Relaxed structures: BaCoO2

Biaxial strain was applied to BaCoO2 in the (010) plane. Positive strain is tensile. Indices refer to the conventional cell of the ordered crystal (Cmme). On the tetragonal axes of the simpler crystal in which Co and Ba aren't told apart, (010) is of the type {110}. The atoms and the rest of the lattice relaxed, so that the only stress is the imposed one.

BaCoO2 (Cmme), -1.5% biaxial strain in the (010) plane, spin-polarized, relaxed in PBEsol (VASP):
{"group": "Cmme", "cell": {"a": 5.349, "b": 5.5, "c": 7.543}, "sites": [["Ba", "4g", 0, 0.25, 0.685], ["Co", "4g", 0, 0.25, 0.0845], ["O", "4a", 0.25, 0, 0], ["O", "4g", 0, 0.25, 0.3431]]}

BaCoO2 (Cmme), -0.75% biaxial strain in the (010) plane, spin-polarized, relaxed in PBEsol (VASP):
{"group": "Cmme", "cell": {"a": 5.39, "b": 5.471, "c": 7.601}, "sites": [["Ba", "4g", 0, 0.25, 0.6848], ["Co", "4g", 0, 0.25, 0.0846], ["O", "4a", 0.25, 0, 0], ["O", "4g", 0, 0.25, 0.3422]]}

BaCoO2 (Cmme), +0.75% biaxial strain in the (010) plane, spin-polarized, relaxed in PBEsol (VASP):
{"group": "Cmme", "cell": {"a": 5.418, "b": 5.472, "c": 7.716}, "sites": [["Ba", "4g", 0, 0.25, 0.3154], ["Co", "4g", 0, 0.25, 0.9154], ["O", "4a", 0.25, 0, 0], ["O", "4g", 0, 0.25, 0.6598]]}

BaCoO2 (Cmme), +1.5% biaxial strain in the (010) plane, spin-polarized, relaxed in PBEsol (VASP):
{"group": "Cmme", "cell": {"a": 5.392, "b": 5.512, "c": 7.773}, "sites": [["Ba", "4g", 0, 0.25, 0.3153], ["Co", "4g", 0, 0.25, 0.9155], ["O", "4a", 0.25, 0, 0], ["O", "4g", 0, 0.25, 0.6609]]}

BaCoO2 (Cmme), +1.5% biaxial strain in the (010) plane, other dimensions held, spin-polarized, relaxed in PBEsol (VASP):
{"group": "Cmme", "cell": {"a": 5.444, "b": 5.512, "c": 7.773}, "sites": [["Ba", "4g", 0, 0.25, 0.3152], ["Co", "4g", 0, 0.25, 0.9156], ["O", "4a", 0.25, 0, 0], ["O", "4g", 0, 0.25, 0.6612]]}
